Relaxed structures: HgSc2SeTe3

In HgSc2SeTe3, every Hg atom was replaced by Zn or Cd. Each began in the structure of HgSc2SeTe3, and the atoms and the lattice relaxed within its symmetry.

HgSc2SeTe3 (P1), relaxed in r2SCAN (our DFT code):
7
Lattice="6.3416 0.0306 -0.0421 -0.0971 6.2157 0.0057 -3.0642 -3.1572 6.3127" pbc="T T T"
Sc 3.058 3.004 0.114
Se 1.554 1.565 1.586
Te 4.588 4.705 1.756
Sc 0.097 3.012 3.101
Te 1.729 -1.41 4.612
Te -1.551 1.38 4.668
Hg 3.095 3 6.23

HgSc2SeTe3 (P1), relaxed in LDA (VASP):
7
Lattice="6.1661 0.0689 -0.0893 -0.0556 5.982 0.0418 -3.0476 -3.0218 6.0799" pbc="T T T"
Sc 2.999 2.881 0.106
Se 1.588 1.416 1.603
Te 4.422 4.626 1.718
Sc 0.096 2.889 3.015
Te 1.676 -1.216 4.313
Te -1.634 1.29 4.451
Hg 3 3.003 6.018

HgSc2SeTe3 (P1), relaxed in vdW-DF2 (VASP):
7
Lattice="6.5228 0.0346 -0.0179 -0.0971 6.46 -0.0014 -3.1281 -3.2897 6.4489" pbc="T T T"
Sc 3.153 3.146 0.134
Se 1.636 1.703 1.652
Te 4.698 4.848 1.853
Sc 0.111 3.145 3.172
Te 1.751 -1.459 4.716
Te -1.514 1.388 4.727
Hg 3.188 3.066 6.352

HgSc2SeTe3 (P1), relaxed in r2SCAN+D3(BJ)-ATM+SOC (our DFT code):
7
Lattice="6.2807 0.0428 -0.0624 -0.0837 6.1269 0.0199 -3.0616 -3.1042 6.264" pbc="T T T"
Sc 3.033 2.956 0.108
Se 1.567 1.503 1.6
Te 4.528 4.678 1.742
Sc 0.097 2.966 3.083
Te 1.713 -1.343 4.537
Te -1.588 1.357 4.62
Hg 3.058 2.996 6.189

HgSc2SeTe3 (P1), relaxed in revM06 (VASP):
7
Lattice="6.3562 0.0385 -0.0543 -0.0894 6.2056 0.0338 -3.088 -3.1277 6.2405" pbc="T T T"
Sc 3.077 2.977 0.161
Se 1.55 1.569 1.602
Te 4.573 4.73 1.777
Sc 0.129 3.061 3.08
Te 1.744 -1.329 4.548
Te -1.509 1.412 4.632
Hg 3.01 2.926 6.086

ZnSc2SeTe3 (P1), relaxed in r2SCAN (our DFT code):
7
Lattice="6.2258 0.0309 -0.0616 -0.0942 6.0582 0.0024 -3.028 -3.0815 6.2585" pbc="T T T"
Zn 0.016 0.024 0.039
Sc 2.985 2.931 0.063
Se 1.478 1.421 1.507
Te 4.593 4.656 1.589
Sc 0.047 2.89 3.064
Te 1.734 -1.496 4.631
Te -1.681 1.424 4.696

ZnSc2SeTe3 (P1), relaxed in PBEsol (our DFT code):
7
Lattice="6.1695 0.0582 -0.0943 -0.0659 5.913 0.0244 -3.0488 -2.9994 6.1153" pbc="T T T"
Zn 0.009 0.038 0.033
Sc 2.975 2.852 0.073
Se 1.503 1.336 1.515
Te 4.533 4.614 1.57
Sc 0.053 2.815 3.015
Te 1.719 -1.355 4.442
Te -1.735 1.365 4.563

ZnSc2SeTe3 (P1), relaxed in vdW-DF2 (VASP):
7
Lattice="6.364 0.0285 -0.0372 -0.0998 6.2609 -0.0037 -3.0675 -3.1888 6.3981" pbc="T T T"
Zn 0.009 0.004 0.031
Sc 3.055 3.043 0.073
Se 1.54 1.51 1.565
Te 4.671 4.779 1.675
Sc 0.057 3.001 3.132
Te 1.764 -1.547 4.74
Te -1.661 1.437 4.773

ZnSc2SeTe3 (P1), relaxed in HSE06 (VASP):
7
Lattice="6.24 0.025 -0.0562 -0.1003 6.0745 -0.0018 -3.0265 -3.0911 6.2655" pbc="T T T"
Zn 0.014 0.019 0.034
Sc 2.991 2.939 0.062
Se 1.48 1.439 1.508
Te 4.6 4.652 1.6
Sc 0.046 2.899 3.069
Te 1.739 -1.503 4.64
Te -1.674 1.418 4.696

CdSc2SeTe3 (P1), relaxed in PBEsol (our DFT code) (doubtful: two programs disagree under PBEsol):
7
Lattice="6.2475 0.0431 -0.0669 -0.0827 6.0962 0.0229 -3.0511 -3.0856 6.159" pbc="T T T"
Cd 0.005 0.011 0.022
Sc 3.01 2.951 0.08
Se 1.593 1.475 1.602
Te 4.507 4.656 1.692
Sc 0.061 2.929 3.039
Te 1.689 -1.351 4.439
Te -1.655 1.324 4.518

CdSc2SeTe3 (P1), relaxed in LDA (VASP):
7
Lattice="6.174 0.0556 -0.0778 -0.0689 6.0124 0.0309 -3.0334 -3.0415 6.0787" pbc="T T T"
Cd 0.005 0.02 0.024
Sc 2.981 2.91 0.08
Se 1.597 1.432 1.603
Te 4.446 4.622 1.674
Sc 0.063 2.887 3.004
Te 1.668 -1.297 4.351
Te -1.663 1.299 4.448

CdSc2SeTe3 (P1), relaxed in vdW-DF2 (VASP):
7
Lattice="6.4966 0.0222 -0.0281 -0.1089 6.444 0.0006 -3.1199 -3.2731 6.4261" pbc="T T T"
Cd -0.108 6.429 0.017
Sc 3.121 3.135 0.082
Se 1.629 1.66 1.64
Te 4.701 4.815 1.767
Sc 0.061 3.106 3.156
Te 1.722 -1.523 4.708
Te -1.597 1.41 4.729

CdSc2SeTe3 (P1), relaxed in r2SCAN+D3(BJ)-ATM+SOC (our DFT code):
7
Lattice="6.2946 0.0367 -0.0566 -0.0902 6.1799 0.0182 -3.0597 -3.1293 6.242" pbc="T T T"
Cd 0.012 0.008 0.028
Sc 3.027 2.996 0.077
Se 1.584 1.528 1.601
Te 4.557 4.685 1.694
Sc 0.059 2.972 3.073
Te 1.686 -1.418 4.539
Te -1.631 1.368 4.601

CdSc2SeTe3 (P1), relaxed in HSE06 (VASP):
7
Lattice="6.3624 0.0188 -0.0368 -0.1094 6.2683 0.0001 -3.0633 -3.1831 6.2892" pbc="T T T"
Cd 0.002 -0.005 0.019
Sc 3.054 3.04 0.076
Se 1.563 1.589 1.576
Te 4.625 4.701 1.702
Sc 0.056 3.013 3.089
Te 1.707 -1.492 4.615
Te -1.599 1.393 4.652

CdSc2SeTe3 (P1), relaxed in revM06 (VASP):
7
Lattice="6.3329 0.0393 -0.0495 -0.0884 6.2387 0.0383 -3.0726 -3.14 6.207" pbc="T T T"
Cd 0.021 0.01 0.026
Sc 3.05 3.026 0.089
Se 1.593 1.562 1.608
Te 4.59 4.719 1.697
Sc 0.063 3.016 3.074
Te 1.683 -1.428 4.524
Te -1.627 1.402 4.591
